Relaxed structures: La2Ge2Se

Shear strain was applied to La2Ge2Se between [0001] and [11-20]. The strain is the decrease of the right angle between them, in hundredths of a radian. Indices refer to the conventional cell of the ordered crystal (R-3m). Only the atoms relaxed in the strained cells.

La2Ge2Se (R-3m), relaxed in r2SCAN-L (VASP):
{"group": "R-3m", "cell": {"a": 4.365, "c": 23.681}, "sites": [["Ge", "6c", 0, 0, 0.1729], ["La", "6c", 0, 0, 0.4129], ["Se", "3a", 0, 0, 0]]}

La2Ge2Se (R-3m), relaxed in HSE12 (our DFT code):
{"group": "R-3m", "cell": {"a": 4.342, "c": 23.703}, "sites": [["Ge", "6c", 0, 0, 0.1718], ["La", "6c", 0, 0, 0.4128], ["Se", "3a", 0, 0, 0]]}

La2Ge2Se (R-3m), relaxed in LDA (CP2K):
{"group": "R-3m", "cell": {"a": 4.279, "c": 23.247}, "sites": [["Ge", "6c", 0, 0, 0.1726], ["La", "6c", 0, 0, 0.4114], ["Se", "3a", 0, 0, 0]]}

La2Ge2Se (R-3m), +0.75% shear strain between [0001] and [11-20], relaxed in r2SCAN (our DFT code):
{"group": "P-1", "cell": {"a": 4.356, "b": 4.356, "c": 8.309, "alpha": 89.79, "beta": 75.02, "gamma": 60.0}, "sites": [["Ge", "2i", 0.345, 0.8273, 0.483], ["La", "2i", 0.1737, 0.4134, 0.2384], ["Se", "1a", 0, 0, 0]]}

La2Ge2Se (R-3m), +0.75% shear strain between [0001] and [11-20], relaxed in PBEsol (our DFT code):
{"group": "P-1", "cell": {"a": 4.311, "b": 4.311, "c": 8.135, "alpha": 89.8, "beta": 74.85, "gamma": 60.0}, "sites": [["Ge", "2i", 0.3457, 0.827, 0.4818], ["La", "2i", 0.1765, 0.412, 0.2344], ["Se", "1a", 0, 0, 0]]}

La2Ge2Se (R-3m), +0.75% shear strain between [0001] and [11-20], relaxed in HSE12 (our DFT code):
{"group": "P-1", "cell": {"a": 4.341, "b": 4.341, "c": 8.275, "alpha": 89.79, "beta": 75.01, "gamma": 60.0}, "sites": [["Ge", "2i", 0.3437, 0.828, 0.4848], ["La", "2i", 0.1738, 0.4134, 0.2383], ["Se", "1a", 0, 0, 0]]}

La2Ge2Se (R-3m), +1.5% shear strain between [0001] and [11-20], relaxed in r2SCAN (our DFT code):
{"group": "P-1", "cell": {"a": 4.356, "b": 4.356, "c": 8.294, "alpha": 89.59, "beta": 75.2, "gamma": 60.0}, "sites": [["Ge", "2i", 0.3454, 0.8269, 0.483], ["La", "2i", 0.1731, 0.414, 0.2384], ["Se", "1a", 0, 0, 0]]}

La2Ge2Se (R-3m), +1.5% shear strain between [0001] and [11-20], relaxed in PBEsol (our DFT code):
{"group": "P-1", "cell": {"a": 4.311, "b": 4.311, "c": 8.119, "alpha": 89.59, "beta": 75.03, "gamma": 60.0}, "sites": [["Ge", "2i", 0.3459, 0.8268, 0.4818], ["La", "2i", 0.1759, 0.4125, 0.2344], ["Se", "1a", 0, 0, 0]]}

La2Ge2Se (R-3m), +1.5% shear strain between [0001] and [11-20], relaxed in HSE12 (our DFT code):
{"group": "P-1", "cell": {"a": 4.341, "b": 4.341, "c": 8.26, "alpha": 89.59, "beta": 75.19, "gamma": 60.0}, "sites": [["Ge", "2i", 0.344, 0.8277, 0.4848], ["La", "2i", 0.1731, 0.414, 0.2383], ["Se", "1a", 0, 0, 0]]}

La2Ge2Se (R-3m), +2.25% shear strain between [0001] and [11-20], relaxed in r2SCAN (our DFT code):
{"group": "P-1", "cell": {"a": 4.356, "b": 4.356, "c": 8.279, "alpha": 89.38, "beta": 75.38, "gamma": 60.0}, "sites": [["Ge", "2i", 0.3457, 0.8266, 0.483], ["La", "2i", 0.1723, 0.4146, 0.2384], ["Se", "1a", 0, 0, 0]]}

La2Ge2Se (R-3m), +2.25% shear strain between [0001] and [11-20], relaxed in PBEsol (our DFT code):
{"group": "P-1", "cell": {"a": 4.311, "b": 4.311, "c": 8.104, "alpha": 89.38, "beta": 75.21, "gamma": 60.0}, "sites": [["Ge", "2i", 0.346, 0.8266, 0.4818], ["La", "2i", 0.1753, 0.413, 0.2344], ["Se", "1a", 0, 0, 0]]}

La2Ge2Se (R-3m), +2.25% shear strain between [0001] and [11-20], relaxed in HSE12 (our DFT code):
{"group": "P-1", "cell": {"a": 4.341, "b": 4.341, "c": 8.245, "alpha": 89.38, "beta": 75.38, "gamma": 60.0}, "sites": [["Ge", "2i", 0.3442, 0.8275, 0.4848], ["La", "2i", 0.1724, 0.4146, 0.2383], ["Se", "1a", 0, 0, 0]]}

La2Ge2Se (R-3m), +2.25% shear strain between [0001] and [11-20], relaxed in HSE06 (our DFT code):
{"group": "P-1", "cell": {"a": 4.346, "b": 4.346, "c": 8.235, "alpha": 89.38, "beta": 75.34, "gamma": 60.0}, "sites": [["Ge", "2i", 0.3445, 0.8273, 0.4842], ["La", "2i", 0.1728, 0.4144, 0.2378], ["Se", "1a", 0, 0, 0]]}

La2Ge2Se (R-3m), +2.25% shear strain between [0001] and [11-20], relaxed in LDA (CP2K):
{"group": "P-1", "cell": {"a": 4.279, "b": 4.279, "c": 8.087, "alpha": 89.38, "beta": 75.3, "gamma": 60.0}, "sites": [["Ge", "2i", 0.3458, 0.8266, 0.4824], ["La", "2i", 0.1756, 0.4127, 0.2343], ["Se", "1a", 0, 0, 0]]}
